Relaxed structures: Na2LiCo3O6

Biaxial strain was applied to Na2LiCo3O6 in the (001) plane. Positive strain is tensile. Indices refer to the conventional cell of the ordered crystal (C2/m). The atoms and the rest of the lattice relaxed, so that the only stress is the imposed one.

Na2LiCo3O6 (C2/m), -3% biaxial strain in the (001) plane, relaxed in PBE (VASP):
{"group": "C2/m", "cell": {"a": 12.741, "b": 2.819, "c": 6.197, "beta": 105.67}, "sites": [["Co", "2c", 0, 0, 0.5], ["Co", "4i", 0.1663, 0.5, 0.8341], ["Li", "2a", 0, 0, 0], ["Na", "4i", 0.1657, 0.5, 0.3304], ["O", "4i", 0.011, 0.5, 0.7242], ["O", "4i", 0.1557, 0, 0.6181], ["O", "4i", 0.1731, 0, 0.0467]]}

Na2LiCo3O6 (C2/m), -1.5% biaxial strain in the (001) plane, relaxed in PBE (VASP):
{"group": "C2/m", "cell": {"a": 12.938, "b": 2.862, "c": 6.13, "beta": 106.16}, "sites": [["Co", "2c", 0, 0, 0.5], ["Co", "4i", 0.1662, 0.5, 0.8343], ["Li", "2a", 0, 0, 0], ["Na", "4i", 0.1657, 0.5, 0.3307], ["O", "4i", 0.0118, 0.5, 0.7255], ["O", "4i", 0.1546, 0, 0.6176], ["O", "4i", 0.1749, 0, 0.0482]]}

Na2LiCo3O6 (C2/m), +1.5% biaxial strain in the (001) plane, relaxed in PBE (VASP):
{"group": "C2/m", "cell": {"a": 13.333, "b": 2.949, "c": 6.005, "beta": 107.21}, "sites": [["Co", "2c", 0, 0, 0.5], ["Co", "4i", 0.1661, 0.5, 0.8349], ["Li", "2a", 0, 0, 0], ["Na", "4i", 0.1654, 0.5, 0.3313], ["O", "4i", 0.0138, 0.5, 0.7286], ["O", "4i", 0.1518, 0, 0.616], ["O", "4i", 0.1789, 0, 0.0519]]}

Na2LiCo3O6 (C2/m), +3% biaxial strain in the (001) plane, relaxed in PBE (VASP):
{"group": "C2/m", "cell": {"a": 13.529, "b": 2.993, "c": 5.946, "beta": 107.78}, "sites": [["Co", "2c", 0, 0, 0.5], ["Co", "4i", 0.1661, 0.5, 0.8352], ["Li", "2a", 0, 0, 0], ["Na", "4i", 0.1651, 0.5, 0.3315], ["O", "4i", 0.015, 0.5, 0.7304], ["O", "4i", 0.1503, 0, 0.6149], ["O", "4i", 0.181, 0, 0.0542]]}

Na2LiCo3O6 (C2/m), +3% biaxial strain in the (001) plane, other dimensions held, relaxed in PBE (VASP):
{"group": "C2/m", "cell": {"a": 13.531, "b": 2.993, "c": 6.081, "beta": 107.14}, "sites": [["Co", "2c", 0, 0, 0.5], ["Co", "4i", 0.1661, 0.5, 0.8348], ["Li", "2a", 0, 0, 0], ["Na", "4i", 0.1652, 0.5, 0.3309], ["O", "4i", 0.0146, 0.5, 0.7264], ["O", "4i", 0.1508, 0, 0.6174], ["O", "4i", 0.1801, 0, 0.0505]]}
